Crystal record: SrMg4Sc (F-43m)

The starting structure is a calculated one from the Alexandria database (agm003199904).

How was it computed?
Structure relaxed by r2SCAN in our DFT code. Relaxed separately: the hybrid HSE06 (our DFT code), PBEsol (our DFT code) and the machine-learned potential PET-OMat-S.

Computing times, on virtual CPUs of a shared AMD EPYC server
Method | k-points | One run
r2SCAN (our DFT code) | 8×8×8 | 40 s on 1 CPU
r2SCAN (VASP) | 8×8×8 | not given
PBEsol (our DFT code) | 8×8×8 | 21 s on 1 CPU
r2SCAN+D3(BJ) (our DFT code) | 8×8×8 | 28 s on 1 CPU
HSE06 (our DFT code) | 7×7×7 | 52 s on 6 CPUs
PET-OMat-S | n/a | under 1 s on 1 CPU
One run is the wall time to compute the 6-atom cell from scratch, at fixed geometry with those k-points, plus any analysis of its bands, orbitals and charges, which differs between methods.

HSE06 tends to make a metal's bands too wide and its moments too large, so a GGA is often nearer to measurement. The density of states is a broadened average over interpolated bands, and can be 20% or more from the value at the Fermi level itself. The k-mesh alone can make changes of about 3% in the density of states, so its trend here is hardly resolved.

Where are the atoms?
The crystal is cubic (F-43m). Its primitive cell in extended XYZ format, in Å:
6
Lattice="-3.0579 4.3245 3.0579 0 0 6.1158 3.0579 4.3245 3.0579" pbc="T T T"
Mg 0 3.254 7.63
Mg 1.515 5.395 6.116
Mg 0 3.254 4.601
Mg -1.515 5.395 6.116
Sc 0 6.487 9.174
Sr 0 0 0

What does the calculation predict?
Property | Method and value
Formation energy (eV/atom) | r2SCAN gives −0.005, HSE06 gives 0.004, PBEsol gives 0.007, PET-OMat-S gives 0.014
Volume per atom (Å³) | r2SCAN gives 26.96, HSE06 gives 27.04, PBEsol gives 26.30, PET-OMat-S gives 27.05
Bulk modulus (GPa) | HSE06 gives 36, PBEsol gives 36, PET-OMat-S gives 33
Density of states at E_F (states/eV per atom) | r2SCAN gives 0.74, HSE06 gives 0.58, PBEsol gives 0.87
Shear modulus (GPa) | HSE06 gives 21, PBEsol gives 19, PET-OMat-S gives 14
Debye temperature from elasticity (K) | HSE06 gives 327, PBEsol gives 313, PET-OMat-S gives 272

It has no band gap in r2SCAN. It has none in HSE06 either.

What is known of its stability?
At 0 K, r2SCAN finds no imaginary vibration at the zone centre.